Relaxed structures: Sr2Mg4Sn3Bi

One point defect at a time was put into Sr2Mg4Sn3Bi: Mg vacancy (site 2 of 3); Mg-on-Sn antisite (5-fold site). The perfect cell has 30 atoms. Its lattice was held, and the atoms relaxed.

Sr2Mg4Sn3Bi (P-4m2), relaxed in r2SCAN:
{"group": "P-4m2", "cell": {"a": 4.905, "c": 11.956}, "sites": [["Bi", "1d", 0, 0, 0.5], ["Mg", "1a", 0, 0, 0], ["Mg", "1b", 0.5, 0.5, 0], ["Mg", "2g", 0, 0.5, 0.3647], ["Sn", "1c", 0.5, 0.5, 0.5], ["Sn", "2g", 0, 0.5, 0.1358], ["Sr", "2g", 0, 0.5, 0.7502]]}

Sr2Mg4Sn3Bi (P-4m2), relaxed in PBEsol:
{"group": "P-4m2", "cell": {"a": 4.861, "c": 11.925}, "sites": [["Bi", "1d", 0, 0, 0.5], ["Mg", "1a", 0, 0, 0], ["Mg", "1b", 0.5, 0.5, 0], ["Mg", "2g", 0, 0.5, 0.3638], ["Sn", "1c", 0.5, 0.5, 0.5], ["Sn", "2g", 0, 0.5, 0.1359], ["Sr", "2g", 0, 0.5, 0.7502]]}

A neutral Mg vacancy (site 2 of 3) in Sr2Mg4Sn3Bi (P-4m2), 30-atom cell, relaxed in r2SCAN:
{"group": "C222", "cell": {"a": 6.937, "b": 20.81, "c": 11.956}, "sites": [["Bi", "2d", 0, 0, 0.5], ["Bi", "4h", 0, 0.3347, 0.5], ["Mg", "2a", 0, 0, 0], ["Mg", "4g", 0, 0.1662, 0], ["Mg", "4g", 0, 0.3343, 0], ["Mg", "4k", 0.25, 0.25, 0.3625], ["Mg", "8l", 0.2443, 0.0841, 0.6406], ["Sn", "2c", 0, 0.5, 0.5], ["Sn", "4h", 0, 0.1675, 0.5], ["Sn", "4k", 0.25, 0.25, 0.1336], ["Sn", "8l", 0.2481, 0.4173, 0.8692], ["Sr", "4k", 0.25, 0.25, 0.7536], ["Sr", "8l", 0.2415, 0.4193, 0.2353]]}

A neutral Mg vacancy (site 2 of 3) in Sr2Mg4Sn3Bi (P-4m2), 30-atom cell, relaxed in PBEsol:
{"group": "C222", "cell": {"a": 6.874, "b": 20.623, "c": 11.925}, "sites": [["Bi", "2d", 0, 0, 0.5], ["Bi", "4h", 0, 0.3351, 0.5], ["Mg", "2a", 0, 0, 0], ["Mg", "4g", 0, 0.1651, 0], ["Mg", "4g", 0, 0.3335, 0], ["Mg", "4k", 0.25, 0.25, 0.3623], ["Mg", "8l", 0.2446, 0.0839, 0.643], ["Sn", "2c", 0, 0.5, 0.5], ["Sn", "4h", 0, 0.1669, 0.5], ["Sn", "4k", 0.25, 0.25, 0.134], ["Sn", "8l", 0.2409, 0.4195, 0.8713], ["Sr", "4k", 0.25, 0.25, 0.7531], ["Sr", "8l", 0.2435, 0.4186, 0.2376]]}

A neutral Mg-on-Sn antisite (5-fold site) in Sr2Mg4Sn3Bi (P-4m2), 30-atom cell, relaxed in r2SCAN:
30
Lattice="4.9049 4.9049 0 -4.9049 9.8099 0 0 0 11.9557" pbc="T T T"
Mg -0.011 4.926 0.054
Mg 2.43 7.367 0.06
Mg -4.894 9.789 0.054
Mg -2.43 12.252 0.06
Sn 2.452 4.905 1.645
Sn -2.422 9.782 1.636
Sn 2.422 9.838 1.636
Sr 0 2.452 2.948
Sr 0.007 7.341 3.037
Sr -0.007 12.279 3.037
Mg 2.452 4.905 4.372
Mg -2.44 9.806 4.371
Mg 2.44 9.814 4.371
Bi 0.007 0.006 5.945
Bi -0.007 4.899 5.945
Sn -2.452 7.357 5.982
Sn 2.448 7.36 5.954
Bi 0 9.81 5.992
Sn -2.448 12.26 5.954
Mg 0 2.452 7.589
Mg 0.007 7.341 7.572
Mg -0.007 12.279 7.572
Sr 2.452 4.905 8.886
Sr -2.441 9.802 8.902
Sr 2.441 9.817 8.902
Sn 0.021 7.34 10.324
Sn -0.021 12.279 10.324
Mg 0 2.452 10.352
Mg -2.452 7.357 11.953
Mg 0 9.81 11.953

A neutral Mg-on-Sn antisite (5-fold site) in Sr2Mg4Sn3Bi (P-4m2), 30-atom cell, relaxed in PBEsol:
30
Lattice="4.8609 4.8609 0 -4.8609 9.7219 0 0 0 11.9251" pbc="T T T"
Mg -0.008 4.879 0.05
Mg 0.008 14.565 0.05
Mg 2.41 7.298 0.053
Mg -2.41 12.146 0.053
Sn 2.43 4.861 1.642
Sn -2.4 9.696 1.629
Sn 2.4 9.748 1.629
Sr 0 2.43 2.945
Sr 0.01 7.273 3.019
Sr -0.01 12.171 3.019
Mg 2.43 4.861 4.348
Mg -2.414 9.715 4.343
Mg 2.414 9.729 4.343
Bi 0.009 0.011 5.932
Bi -0.009 4.85 5.932
Sn 2.429 7.295 5.942
Sn -2.429 12.149 5.942
Sn -2.43 7.291 5.969
Bi 0 9.722 5.981
Mg 0 2.43 7.601
Mg 0.009 7.271 7.569
Mg -0.009 12.173 7.569
Sr 2.43 4.861 8.867
Sr -2.411 9.707 8.884
Sr 2.411 9.737 8.884
Mg 0 2.43 10.33
Sn 0.021 7.272 10.297
Sn -0.021 12.171 10.297
Mg -2.43 7.291 11.917
Mg 0 9.722 11.915
